Relaxed structures: InSb

Hydrostatic pressure was applied to InSb. The atoms and the lattice relaxed at each pressure.

InSb (F-43m), relaxed in SCAN (GPAW):
{"group": "F-43m", "cell": {"a": 6.508}, "sites": [["In", "4a", 0, 0, 0], ["Sb", "4c", 0.25, 0.25, 0.25]]}

InSb (F-43m), at 1 GPa, relaxed in r2SCAN (VASP):
{"group": "F-43m", "cell": {"a": 6.509}, "sites": [["In", "4a", 0, 0, 0], ["Sb", "4c", 0.25, 0.25, 0.25]]}

InSb (F-43m), at 1 GPa, relaxed in PBEsol (VASP):
{"group": "F-43m", "cell": {"a": 6.474}, "sites": [["In", "4a", 0, 0, 0], ["Sb", "4c", 0.25, 0.25, 0.25]]}

InSb (F-43m), at 2 GPa, relaxed in r2SCAN (VASP):
{"group": "F-43m", "cell": {"a": 6.466}, "sites": [["In", "4a", 0, 0, 0], ["Sb", "4c", 0.25, 0.25, 0.25]]}

InSb (F-43m), at 2 GPa, relaxed in SCAN (GPAW):
{"group": "F-43m", "cell": {"a": 6.419}, "sites": [["In", "4a", 0, 0, 0], ["Sb", "4c", 0.25, 0.25, 0.25]]}

InSb (F-43m), at 3 GPa, relaxed in r2SCAN (VASP):
{"group": "F-43m", "cell": {"a": 6.428}, "sites": [["In", "4a", 0, 0, 0], ["Sb", "4c", 0.25, 0.25, 0.25]]}

InSb (F-43m), at 3 GPa, relaxed in PBEsol (VASP):
{"group": "F-43m", "cell": {"a": 6.392}, "sites": [["In", "4a", 0, 0, 0], ["Sb", "4c", 0.25, 0.25, 0.25]]}
